Relaxed structures: SnGe4SiN8

The amount of C in SnGe4SiN8 was varied, by putting it in place of one N atom (next to 3 Ge and 1 Si) in cells of 28 and 14 atoms. In each cell the atoms and the lattice relaxed.

SnGe4SiN8 (C2/m), relaxed in r2SCAN (VASP):
{"group": "C2/m", "cell": {"a": 10.155, "b": 5.85, "c": 5.904, "beta": 124.99}, "sites": [["Ge", "4f", 0.25, 0.25, 0.5], ["Ge", "4i", 0.123, 0.5, 0.8644], ["N", "4i", 0.2369, 0, 0.726], ["N", "4i", 0.2495, 0.5, 0.726], ["N", "8j", 0.0088, 0.2342, 0.279], ["Si", "2c", 0, 0, 0.5], ["Sn", "2a", 0, 0, 0]]}

C substituting for N (next to 3 Ge and 1 Si) in SnGe4SiN8 (C2/m), 6.25% C, spin-polarized, relaxed in PBEsol (VASP):
28
Lattice="0 -5.8293 0 -5.0778 2.9146 -0.0032 -3.3912 0 -9.7452" pbc="T T T"
Ge -5.096 -2.915 -9.119
N -4.253 -4.452 -8.41
N -6.837 -2.915 -8.441
N -4.253 -1.378 -8.41
N -6.728 0 -8.406
Ge -7.62 -1.466 -7.329
Si -5.085 0 -7.334
Ge -7.62 1.466 -7.329
N -3.321 -2.915 -6.199
N -5.912 -1.37 -6.235
C -3.45 0 -6.172
N -5.912 1.37 -6.235
Ge -5.069 -2.915 -5.52
Sn -1.693 -2.915 -4.865
Ge -3.401 0 -4.178
N -2.546 -4.275 -3.49
N -5.028 -2.915 -3.535
N -2.546 -1.554 -3.49
N -5.162 0 -3.518
Ge -0.851 -4.367 -2.434
Si -3.376 -2.915 -2.433
Ge -0.851 -1.462 -2.434
N -4.223 -1.545 -1.363
N -4.223 1.545 -1.363
N -1.745 -2.915 -1.33
N -1.619 0 -1.335
Ge -3.37 0 -0.683
Sn -5.079 -2.915 -0.012

C substituting for N (next to 3 Ge and 1 Si) in SnGe4SiN8 (C2/m), 6.25% C, spin-polarized, relaxed in r2SCAN (VASP):
28
Lattice="0 -5.8464 0 -5.0892 2.9232 0.0007 -3.3914 0 -9.7497" pbc="T T T"
Ge -5.096 -2.923 -9.117
N -4.25 -4.472 -8.41
N -6.847 -2.923 -8.446
N -4.25 -1.375 -8.41
N -6.733 0 -8.411
Ge -7.62 -1.466 -7.339
Si -5.089 0 -7.329
Ge -7.62 1.466 -7.339
N -3.32 -2.923 -6.205
N -5.927 -1.371 -6.236
C -3.469 0 -6.173
N -5.927 1.371 -6.236
Ge -5.077 -2.923 -5.525
Sn -1.697 -2.923 -4.869
Ge -3.409 0 -4.173
N -2.55 -4.282 -3.489
N -5.041 -2.923 -3.533
N -2.55 -1.565 -3.489
N -5.178 0 -3.517
Ge -0.852 -4.38 -2.434
Si -3.383 -2.923 -2.432
Ge -0.852 -1.466 -2.434
N -4.232 -1.554 -1.36
N -4.232 1.554 -1.36
N -1.745 -2.923 -1.328
N -1.619 0 -1.333
Ge -3.377 0 -0.677
Sn -5.09 -2.923 -0.008
